Relaxed structures: La2Pt3IrSn4

One point defect at a time was put into La2Pt3IrSn4: Sn vacancy (site 1 of 3); La vacancy. The perfect cell has 30 atoms. Its lattice was held, and the atoms relaxed.

La2Pt3IrSn4 (C222), relaxed in r2SCAN:
{"group": "C222", "cell": {"a": 6.457, "b": 6.482, "c": 10.755}, "sites": [["Ir", "2a", 0, 0, 0], ["La", "4k", 0.25, 0.25, 0.7566], ["Pt", "2b", 0, 0.5, 0], ["Pt", "4k", 0.25, 0.25, 0.3701], ["Sn", "2c", 0, 0.5, 0.5], ["Sn", "2d", 0, 0, 0.5], ["Sn", "4k", 0.25, 0.25, 0.127]]}

La2Pt3IrSn4 (C222), relaxed in PBEsol:
{"group": "C222", "cell": {"a": 6.405, "b": 6.427, "c": 10.71}, "sites": [["Ir", "2a", 0, 0, 0], ["La", "4k", 0.25, 0.25, 0.7567], ["Pt", "2b", 0, 0.5, 0], ["Pt", "4k", 0.25, 0.25, 0.3697], ["Sn", "2c", 0, 0.5, 0.5], ["Sn", "2d", 0, 0, 0.5], ["Sn", "4k", 0.25, 0.25, 0.1281]]}

A neutral Sn vacancy (site 1 of 3) in La2Pt3IrSn4 (C222), 30-atom cell, relaxed in r2SCAN:
{"group": "C222", "cell": {"a": 6.482, "b": 19.371, "c": 10.755}, "sites": [["Ir", "2b", 0, 0.5, 0], ["Ir", "4g", 0, 0.1673, 0], ["La", "4k", 0.25, 0.25, 0.2457], ["La", "8l", 0.2472, 0.0802, 0.748], ["Pt", "2a", 0, 0, 0], ["Pt", "4g", 0, 0.3338, 0], ["Pt", "4k", 0.25, 0.25, 0.6289], ["Pt", "8l", 0.2466, 0.4174, 0.3681], ["Sn", "2c", 0, 0.5, 0.5], ["Sn", "4h", 0, 0.1611, 0.5], ["Sn", "4h", 0, 0.3317, 0.5], ["Sn", "4k", 0.25, 0.25, 0.8718], ["Sn", "8l", 0.2487, 0.0832, 0.1267]]}

A neutral Sn vacancy (site 1 of 3) in La2Pt3IrSn4 (C222), 30-atom cell, relaxed in PBEsol:
{"group": "C222", "cell": {"a": 6.427, "b": 19.214, "c": 10.71}, "sites": [["Ir", "2b", 0, 0.5, 0], ["Ir", "4g", 0, 0.1673, 0], ["La", "4k", 0.25, 0.25, 0.2465], ["La", "8l", 0.2469, 0.0803, 0.7489], ["Pt", "2a", 0, 0, 0], ["Pt", "4g", 0, 0.3332, 0], ["Pt", "4k", 0.25, 0.25, 0.6279], ["Pt", "8l", 0.2494, 0.0812, 0.3685], ["Sn", "2c", 0, 0.5, 0.5], ["Sn", "4h", 0, 0.1612, 0.5], ["Sn", "4h", 0, 0.333, 0.5], ["Sn", "4k", 0.25, 0.25, 0.8698], ["Sn", "8l", 0.2494, 0.0835, 0.1279]]}

A neutral La vacancy in La2Pt3IrSn4 (C222), 30-atom cell, relaxed in r2SCAN:
29
Lattice="-4.5838 -4.5838 0 -4.5569 9.1406 0 0 0 -10.7554" pbc="T T T"
Ir -4.575 -0.009 -10.651
Pt -2.283 2.283 -10.675
Sn -2.207 -0.065 -9.367
Sn -6.853 4.561 -9.414
Sn -2.359 4.631 -9.367
La -4.614 -2.248 -8.104
La -4.535 2.23 -8.104
Pt -6.853 4.561 -6.801
Pt -6.824 -0.065 -6.748
Pt -2.326 0.047 -6.748
Sn -6.917 2.276 -5.445
Sn -4.576 4.615 -5.435
Sn -6.79 6.847 -5.445
Sn -4.547 9.091 -5.435
Sn -4.575 -0.009 -5.315
Sn -2.283 2.283 -5.303
Pt -4.521 -2.34 -4.017
Pt -4.629 2.322 -4.017
Pt -4.561 6.853 -3.862
La -2.199 -0.064 -2.647
La -6.853 4.561 -2.614
La -2.367 4.63 -2.647
Sn -4.677 -2.188 -1.424
Sn -4.473 2.17 -1.424
Sn -4.561 6.853 -1.198
Ir -4.573 -4.452 -0.064
Pt -2.432 -2.293 -0.051
Pt -6.718 2.275 -0.051
Ir -4.576 4.434 -0.064

A neutral La vacancy in La2Pt3IrSn4 (C222), 30-atom cell, relaxed in PBEsol:
29
Lattice="-4.5444 -4.5444 0 -4.521 9.0654 0 0 0 -10.71" pbc="T T T"
Pt -2.264 2.264 -10.594
Ir -4.537 -0.008 -10.548
Sn -6.797 4.525 -9.456
Sn -2.177 -0.066 -9.291
Sn -2.352 4.595 -9.291
La -4.577 -2.217 -8.067
La -4.496 2.201 -8.067
Pt -6.797 4.525 -6.853
Pt -6.768 -0.051 -6.7
Pt -2.306 0.035 -6.7
Sn -6.873 2.284 -5.424
Sn -4.561 4.595 -5.426
Sn -6.721 6.766 -5.424
Sn -4.489 8.999 -5.426
Sn -4.537 -0.008 -5.264
Sn -2.264 2.264 -5.272
Pt -4.467 -2.346 -4.021
Pt -4.606 2.33 -4.021
Pt -4.525 6.797 -3.782
La -2.114 -0.1 -2.643
La -2.414 4.629 -2.643
La -6.797 4.525 -2.519
Sn -4.701 -2.084 -1.475
Sn -4.372 2.068 -1.475
Sn -4.525 6.797 -1.1
Ir -4.578 -4.327 -0.101
Pt -2.493 -2.225 -0.076
Pt -6.58 2.209 -0.076
Ir -4.496 4.312 -0.101
